Crystal record: Rb2MnH4 (I4/mmm)

Rb2MnH4 was modelled from Cs2MgH4 (I4/mmm) by replacing Cs by Rb, then replacing Mg by Mn.

Method
Structure relaxed by PBEsol in our DFT code. Also run on that structure: the hybrid HSE06 (our DFT code) and LDA (VASP). Relaxed separately: r2SCAN (VASP).

Computing times, on virtual CPUs of a shared Intel Xeon server
Method | k-points | One run
PBEsol (our DFT code) | 9×9×9 | 68 s on 1 CPU
LDA (VASP) | 9×9×9 | not given
r2SCAN (VASP) | 9×9×9 | not given
HSE06 (our DFT code) | 9×9×9 | 61 s on 12 CPUs
PBEsol+DMFT (w2dynamics) | 10×10×10 | not given
One run is the wall time to compute the 7-atom cell from scratch, at fixed geometry with those k-points, plus any analysis of its bands, orbitals and charges, which differs between methods. DMFT's k-points and times are for primitive cells, which can have fewer atoms, and one run covers its bands and all the iterations of its loop.

The formation energy's elemental references include antiferromagnetic fcc Mn. The density of states is a broadened average over interpolated bands, and can be 20% or more from the value at the Fermi level itself. Bulk Rb2MnH4 was computed with parallel spins. At its relaxed geometry under PBEsol, the lower of two antiparallel starts ends about 15 meV per magnetic atom lower, so the moment, gap and stability given are not the ground state's.

Structure
The crystal is tetragonal (I4/mmm). Its primitive cell in POSCAR format:
Rb2MnH4
1.0
-3.9384 0 0
0 3.9384 0
1.9692 -1.9692 -7.4838
H Mn Rb
4 1 2
Direct
0 0.5 0
0.5 0 0
0.8802 0.8802 0.7605
0.1198 0.1198 0.2395
0 0 0
0.6391 0.6391 0.2783
0.3609 0.3609 0.7217

Properties
Formation energy (eV/atom): PBEsol gives −0.016, r2SCAN gives −0.195
Spin moment per atom (μB): PBEsol gives 0.61, r2SCAN gives 0.71, HSE06 gives 0.71, LDA gives 0.55
Volume per atom (Å³): PBEsol gives 16.58, r2SCAN gives 17.26
Density of states at E_F (states/eV per atom): PBEsol gives 0.47, LDA gives 0.66
Highest phonon at Γ (cm⁻¹): PBEsol gives 1102

It has no band gap in PBEsol, and the states at the Fermi level are mainly Mn d. The machine-learned potential SevenNet-0 has no result, as it relaxes the crystal to another structure. Dynamical mean-field theory (PBEsol+DMFT in w2dynamics; U = 6 eV and J = 0.76 eV on Mn d) describes the paramagnet at 600 K. Such results depend on U and J. The paramagnet is a bad metal, in which d electrons of Mn scatter too strongly to form quasiparticles, so it has no mass enhancement. It has unscreened d moments of up to 3.7 μB.

Stability
At 0 K, PBEsol finds almost no stiffness against one strain.